Relaxed structures: NbSe2

In NbSe2, one Se atom in 32 (site 2 of 2) was replaced by S or Br. All runs used one cell of 48 atoms, in which the atoms and the lattice relaxed.

NbSe2 (P63/mmc), relaxed in HSE06+D3(BJ):
{"group": "P6_3/mmc", "cell": {"a": 3.386, "c": 23.933}, "sites": [["Nb", "2a", 0, 0, 0], ["Nb", "2b", 0, 0, 0.25], ["Se", "4f", "1/3", "2/3", 0.1807], ["Se", "4f", "1/3", "2/3", 0.5697]]}

S substituting for Se (site 2 of 2) in NbSe2 (P63/mmc), 1 in 32, relaxed in r2SCAN+D3(BJ):
{"group": "P3m1", "cell": {"a": 6.936, "c": 24.968}, "sites": [["Nb", "1b", "1/3", "2/3", 0.2503], ["Nb", "1b", "1/3", "2/3", 0.5014], ["Nb", "1b", "1/3", "2/3", 0.7485], ["Nb", "1b", "1/3", "2/3", 0.9998], ["Nb", "3d", 0.3155, 0.1578, 0.7484], ["Nb", "3d", 0.3205, 0.1602, 0.2503], ["Nb", "3d", 0.3337, 0.1668, 0.9995], ["Nb", "3d", 0.3338, 0.1669, 0.5008], ["S", "1a", 0, 0, 0.6863], ["Se", "1a", 0, 0, 0.0657], ["Se", "1a", 0, 0, 0.4348], ["Se", "1a", 0, 0, 0.8186], ["Se", "1c", "2/3", "1/3", 0.1862], ["Se", "1c", "2/3", "1/3", 0.3146], ["Se", "1c", "2/3", "1/3", 0.567], ["Se", "1c", "2/3", "1/3", 0.9332], ["Se", "3d", 0, 0.5, 0.4348], ["Se", "3d", 0.1664, 0.3328, 0.5672], ["Se", "3d", 0.167, 0.334, 0.9335], ["Se", "3d", 0.1677, 0.3355, 0.1834], ["Se", "3d", 0.1678, 0.3356, 0.3173], ["Se", "3d", 0.5003, 0.0005, 0.0659], ["Se", "3d", 0.501, 0.002, 0.8137], ["Se", "3d", 0.5012, 0.0023, 0.6832]]}

S substituting for Se (site 2 of 2) in NbSe2 (P63/mmc), 1 in 32, relaxed in HSE06+D3(BJ):
{"group": "P3m1", "cell": {"a": 6.773, "c": 23.857}, "sites": [["Nb", "1b", "1/3", "2/3", 0], ["Nb", "1b", "1/3", "2/3", 0.2503], ["Nb", "1b", "1/3", "2/3", 0.5013], ["Nb", "1b", "1/3", "2/3", 0.7487], ["Nb", "3d", 0.314, 0.157, 0.7485], ["Nb", "3d", 0.3191, 0.1595, 0.2503], ["Nb", "3d", 0.334, 0.167, 0.9995], ["Nb", "3d", 0.3341, 0.167, 0.5008], ["S", "1a", 0, 0, 0.6827], ["Se", "1a", 0, 0, 0.0692], ["Se", "1a", 0, 0, 0.4311], ["Se", "1a", 0, 0, 0.822], ["Se", "1c", "2/3", "1/3", 0.1834], ["Se", "1c", "2/3", "1/3", 0.3173], ["Se", "1c", "2/3", "1/3", 0.5707], ["Se", "1c", "2/3", "1/3", 0.9293], ["Se", "3d", 0.1664, 0.3328, 0.5709], ["Se", "3d", 0.1672, 0.3345, 0.9298], ["Se", "3d", 0.1678, 0.3355, 0.1801], ["Se", "3d", 0.1678, 0.3357, 0.3205], ["Se", "3d", 0.5001, 0.0002, 0.4309], ["Se", "3d", 0.5005, 0.0009, 0.0696], ["Se", "3d", 0.5011, 0.0022, 0.8167], ["Se", "3d", 0.5012, 0.0024, 0.6805]]}

Br substituting for Se (site 2 of 2) in NbSe2 (P63/mmc), 1 in 32, relaxed in r2SCAN+D3(BJ):
{"group": "P3m1", "cell": {"a": 6.937, "c": 25.156}, "sites": [["Br", "1a", 0, 0, 0.6845], ["Nb", "1b", "1/3", "2/3", 0.001], ["Nb", "1b", "1/3", "2/3", 0.2495], ["Nb", "1b", "1/3", "2/3", 0.4979], ["Nb", "1b", "1/3", "2/3", 0.7521], ["Nb", "3d", 0.3329, 0.1665, 0.0012], ["Nb", "3d", 0.3335, 0.1667, 0.4979], ["Nb", "3d", 0.3476, 0.1738, 0.2495], ["Nb", "3d", 0.3526, 0.1763, 0.752], ["Se", "1a", 0, 0, 0.067], ["Se", "1a", 0, 0, 0.4322], ["Se", "1a", 0, 0, 0.8137], ["Se", "1c", "2/3", "1/3", 0.1811], ["Se", "1c", "2/3", "1/3", 0.3179], ["Se", "1c", "2/3", "1/3", 0.5638], ["Se", "1c", "2/3", "1/3", 0.9356], ["Se", "3d", 0.0001, 0.5001, 0.4323], ["Se", "3d", 0.0004, 0.5002, 0.0668], ["Se", "3d", 0.001, 0.5005, 0.8187], ["Se", "3d", 0.0022, 0.5011, 0.685], ["Se", "3d", 0.1657, 0.3313, 0.1847], ["Se", "3d", 0.1657, 0.3314, 0.3143], ["Se", "3d", 0.1665, 0.3329, 0.9353], ["Se", "3d", 0.1669, 0.3338, 0.5636]]}

Br substituting for Se (site 2 of 2) in NbSe2 (P63/mmc), 1 in 32, relaxed in HSE06+D3(BJ):
{"group": "P3m1", "cell": {"a": 6.775, "c": 24.083}, "sites": [["Br", "1a", 0, 0, 0.683], ["Nb", "1b", "1/3", "2/3", 0.0008], ["Nb", "1b", "1/3", "2/3", 0.2494], ["Nb", "1b", "1/3", "2/3", 0.4978], ["Nb", "1b", "1/3", "2/3", 0.752], ["Nb", "3d", 0.3326, 0.1663, 0.0012], ["Nb", "3d", 0.3334, 0.1667, 0.4976], ["Nb", "3d", 0.3493, 0.1747, 0.2494], ["Nb", "3d", 0.3523, 0.1762, 0.7523], ["Se", "1a", 0, 0, 0.0707], ["Se", "1a", 0, 0, 0.4284], ["Se", "1a", 0, 0, 0.8174], ["Se", "1c", "2/3", "1/3", 0.1777], ["Se", "1c", "2/3", "1/3", 0.3211], ["Se", "1c", "2/3", "1/3", 0.5671], ["Se", "1c", "2/3", "1/3", 0.9322], ["Se", "3d", 0.0004, 0.5002, 0.4286], ["Se", "3d", 0.0007, 0.5004, 0.0703], ["Se", "3d", 0.0016, 0.5008, 0.8219], ["Se", "3d", 0.0018, 0.5009, 0.6819], ["Se", "3d", 0.1656, 0.3312, 0.1818], ["Se", "3d", 0.1656, 0.3312, 0.317], ["Se", "3d", 0.1663, 0.3326, 0.9318], ["Se", "3d", 0.167, 0.334, 0.567]]}
